Relaxed structures: Si

In pure Si, one Si atom in 54 was replaced by Mo, Ru or Ir. All runs used one cell of 54 atoms, in which the atoms and the lattice relaxed.

Mo substituting for Si in Si (Fd-3m), 1 in 54, spin-polarized, relaxed in r2SCAN (our DFT code):
{"group": "F-43m", "cell": {"a": 16.369}, "sites": [["Mo", "4d", 0.25, 0.25, 0.75], ["Si", "4b", 0, 0, 0.5], ["Si", "16e", 0.0834, 0.0834, 0.4166], ["Si", "16e", 0.0834, 0.0834, 0.0834], ["Si", "16e", 0.1637, 0.1637, 0.8363], ["Si", "16e", 0.1667, 0.1667, 0.1667], ["Si", "24f", 0, 0, 0.1667], ["Si", "24g", 0.0834, 0.25, 0.25], ["Si", "48h", 0.0002, 0.1667, 0.3333], ["Si", "48h", 0.0827, 0.0827, 0.7496]]}

Mo substituting for Si in Si (Fd-3m), 1 in 54, spin-polarized, relaxed in PBEsol (our DFT code):
{"group": "F-43m", "cell": {"a": 16.329}, "sites": [["Mo", "4d", 0.25, 0.25, 0.75], ["Si", "4b", 0, 0, 0.5], ["Si", "16e", 0.0834, 0.0834, 0.4166], ["Si", "16e", 0.0834, 0.0834, 0.0834], ["Si", "16e", 0.1643, 0.1643, 0.8357], ["Si", "16e", 0.1667, 0.1667, 0.1667], ["Si", "24f", 0, 0, 0.1666], ["Si", "24g", 0.0833, 0.25, 0.25], ["Si", "48h", 0.0002, 0.1667, 0.3333], ["Si", "48h", 0.0828, 0.0828, 0.7494]]}

Mo substituting for Si in Si (Fd-3m), 1 in 54, spin-polarized, relaxed in LDA (VASP) (doubtful):
{"group": "F-43m", "cell": {"a": 16.26}, "sites": [["Mo", "4d", 0.25, 0.25, 0.75], ["Si", "4b", 0, 0, 0.5], ["Si", "16e", 0.0833, 0.0833, 0.4167], ["Si", "16e", 0.0834, 0.0834, 0.0834], ["Si", "16e", 0.1649, 0.1649, 0.8351], ["Si", "16e", 0.1667, 0.1667, 0.1667], ["Si", "24f", 0, 0, 0.1665], ["Si", "24g", 0.0833, 0.25, 0.25], ["Si", "48h", 0.0002, 0.1666, 0.3334], ["Si", "48h", 0.0828, 0.0828, 0.7493]]}

Ru substituting for Si in Si (Fd-3m), 1 in 54, relaxed in r2SCAN (our DFT code):
{"group": "F-43m", "cell": {"a": 16.325}, "sites": [["Ru", "4d", 0.25, 0.25, 0.75], ["Si", "4b", 0, 0, 0.5], ["Si", "16e", 0.0833, 0.0833, 0.4167], ["Si", "16e", 0.0834, 0.0834, 0.0834], ["Si", "16e", 0.1667, 0.1667, 0.1667], ["Si", "16e", 0.1679, 0.1679, 0.8321], ["Si", "24f", 0, 0, 0.1665], ["Si", "24g", 0.0833, 0.25, 0.25], ["Si", "48h", 0.0001, 0.1666, 0.3334], ["Si", "48h", 0.0836, 0.0836, 0.7495]]}

Ru substituting for Si in Si (Fd-3m), 1 in 54, relaxed in PBEsol (our DFT code):
{"group": "F-43m", "cell": {"a": 16.29}, "sites": [["Ru", "4d", 0.25, 0.25, 0.75], ["Si", "4b", 0, 0, 0.5], ["Si", "16e", 0.0833, 0.0833, 0.4167], ["Si", "16e", 0.0834, 0.0834, 0.0834], ["Si", "16e", 0.1667, 0.1667, 0.1667], ["Si", "16e", 0.1683, 0.1683, 0.8317], ["Si", "24f", 0, 0, 0.1665], ["Si", "24g", 0.0832, 0.25, 0.25], ["Si", "48h", 0.0001, 0.1666, 0.3334], ["Si", "48h", 0.0837, 0.0837, 0.7495]]}

Ru substituting for Si in Si (Fd-3m), 1 in 54, relaxed in LDA (VASP):
{"group": "F-43m", "cell": {"a": 16.228}, "sites": [["Ru", "4d", 0.25, 0.25, 0.75], ["Si", "4b", 0, 0, 0.5], ["Si", "16e", 0.0833, 0.0833, 0.4167], ["Si", "16e", 0.0834, 0.0834, 0.0834], ["Si", "16e", 0.1667, 0.1667, 0.1667], ["Si", "16e", 0.1683, 0.1683, 0.8317], ["Si", "24f", 0, 0, 0.1665], ["Si", "24g", 0.0832, 0.25, 0.25], ["Si", "48h", 0.0001, 0.1666, 0.3334], ["Si", "48h", 0.0837, 0.0837, 0.7495]]}

Ir substituting for Si in Si (Fd-3m), 1 in 54, spin-polarized, relaxed in r2SCAN (our DFT code):
{"group": "F-43m", "cell": {"a": 16.323}, "sites": [["Ir", "4d", 0.25, 0.25, 0.75], ["Si", "4b", 0, 0, 0.5], ["Si", "16e", 0.0833, 0.0833, 0.0833], ["Si", "16e", 0.0834, 0.0834, 0.4166], ["Si", "16e", 0.1667, 0.1667, 0.1667], ["Si", "16e", 0.1681, 0.1681, 0.8319], ["Si", "24f", 0, 0, 0.1664], ["Si", "24g", 0.0833, 0.25, 0.25], ["Si", "48h", 0, 0.1667, 0.3333], ["Si", "48h", 0.0837, 0.0837, 0.7496]]}

Ir substituting for Si in Si (Fd-3m), 1 in 54, spin-polarized, relaxed in PBEsol (our DFT code):
{"group": "F-43m", "cell": {"a": 16.29}, "sites": [["Ir", "4d", 0.25, 0.25, 0.75], ["Si", "4b", 0, 0, 0.5], ["Si", "16e", 0.0833, 0.0833, 0.0833], ["Si", "16e", 0.0834, 0.0834, 0.4166], ["Si", "16e", 0.1667, 0.1667, 0.1667], ["Si", "16e", 0.1683, 0.1683, 0.8317], ["Si", "24f", 0, 0, 0.1664], ["Si", "24g", 0.0833, 0.25, 0.25], ["Si", "48h", 0, 0.1667, 0.6667], ["Si", "48h", 0.0837, 0.0837, 0.7496]]}

Ir substituting for Si in Si (Fd-3m), 1 in 54, spin-polarized, relaxed in LDA (VASP) (doubtful):
{"group": "F-43m", "cell": {"a": 16.228}, "sites": [["Ir", "4d", 0.25, 0.25, 0.75], ["Si", "4b", 0, 0, 0.5], ["Si", "16e", 0.0833, 0.0833, 0.0833], ["Si", "16e", 0.0834, 0.0834, 0.4166], ["Si", "16e", 0.1667, 0.1667, 0.1667], ["Si", "16e", 0.1682, 0.1682, 0.8318], ["Si", "24f", 0, 0, 0.1664], ["Si", "24g", 0.0833, 0.25, 0.25], ["Si", "48h", 0, 0.1667, 0.6667], ["Si", "48h", 0.0837, 0.0837, 0.7496]]}
